Crystal record: SrMgSi3 (I-4m2)

SrMgSi3 was modelled from SrMgAl3 (I-4m2) by replacing Al by Si.

How was it computed?
Structure relaxed by r2SCAN in our DFT code. Relaxed separately: PBEsol (our DFT code).

Computing times, on virtual CPUs of a shared AMD EPYC server
Method | k-points | One run
r2SCAN (our DFT code) | 8×8×8 | 28 s on 1 CPU
PBEsol (our DFT code) | 8×8×8 | 16 s on 1 CPU
rSCAN (GPAW) | 8×8×8 | not given
HSE06 (our DFT code) | 7×7×7 | 69 s on 2 CPUs
One run is the wall time to compute the 5-atom cell from scratch, at fixed geometry with those k-points, plus any analysis of its bands, orbitals and charges, which differs between methods.

The plasma energy is the unscreened one, from the bands' slopes on the Fermi surface, which was sampled on a fine grid of its own, and not on the k-mesh. It is not the plasmon's energy, which is shifted by transitions between bands. Among metals that have been measured, Drude fits to optical data mostly come within 10% of such values for simple and noble metals. They are up to about 40% lower for transition metals and their compounds, and lower still for strongly correlated ones. The mean over directions is a root mean square. The resistivity is only the part that phonons cause in a perfect, ordered crystal, by the Boltzmann equation with harmonic phonons and no thermal expansion. In tests, half of 74 compounds measured 1.1 to 2 times r2SCAN's value, or 1.2 to 2.1 times PBEsol's, in part from their defects. A quarter measured more, carbides often several times as much, and a few about a third less than was computed. The mean over directions is the inverse of the mean conductivity, and is near a polycrystal's value.

Where are the atoms?
The crystal is tetragonal (I-4m2). Its primitive cell in extended XYZ format, in Å:
5
Lattice="-4.5147 0 0 0 4.5147 0 2.2573 -2.2573 -5.172" pbc="T T T"
Mg 0 2.257 -2.586
Si -2.257 0 -2.586
Si -2.257 2.257 -1.252
Si 0 0 -3.92
Sr 0 0 0

What does the calculation predict?
Property | r2SCAN | PBEsol
Formation energy (eV/atom) | −0.151 | −0.199
Volume per atom (Å³) | 21.08 | 20.50
Resistivity from phonons at 300 K (mean over directions), in μΩ cm | n/a | 39.5
Drude plasma energy (mean over directions), in eV | 4.58 | 4.73

It has no band gap in r2SCAN, and the states at the Fermi level are mainly Si p and Si s. It has none in HSE06 either.

What is known of its stability?
At 0 K, r2SCAN finds an imaginary vibration in a supercell of 135 atoms, which may only come from too few k-points, though PBEsol finds no imaginary vibration in a supercell of 135 atoms.